Relaxed structures: MoRuSiGe

In MoRuSiGe, every Ru atom was replaced by Co, Ni or Ir. Each began in the structure of MoRuSiGe, and the atoms and the lattice relaxed within its symmetry.

MoCoSiGe (Pmm2), held on the lattice of MoRuSiGe, spin-polarized, relaxed in PBE (VASP):
{"group": "Pmm2", "cell": {"a": 3.023, "b": 4.303, "c": 12.967}, "sites": [["Co", "1a", 0, 0, 0.0113], ["Co", "1a", 0, 0, 0.6613], ["Co", "1b", 0, 0.5, 0.1638], ["Ge", "1c", 0.5, 0, 0.1609], ["Ge", "1c", 0.5, 0, 0.824], ["Ge", "1d", 0.5, 0.5, 0.0068], ["Mo", "1a", 0, 0, 0.3297], ["Mo", "1b", 0, 0.5, 0.5063], ["Mo", "1b", 0, 0.5, 0.8315], ["Si", "1c", 0.5, 0, 0.5026], ["Si", "1d", 0.5, 0.5, 0.3346], ["Si", "1d", 0.5, 0.5, 0.667]]}
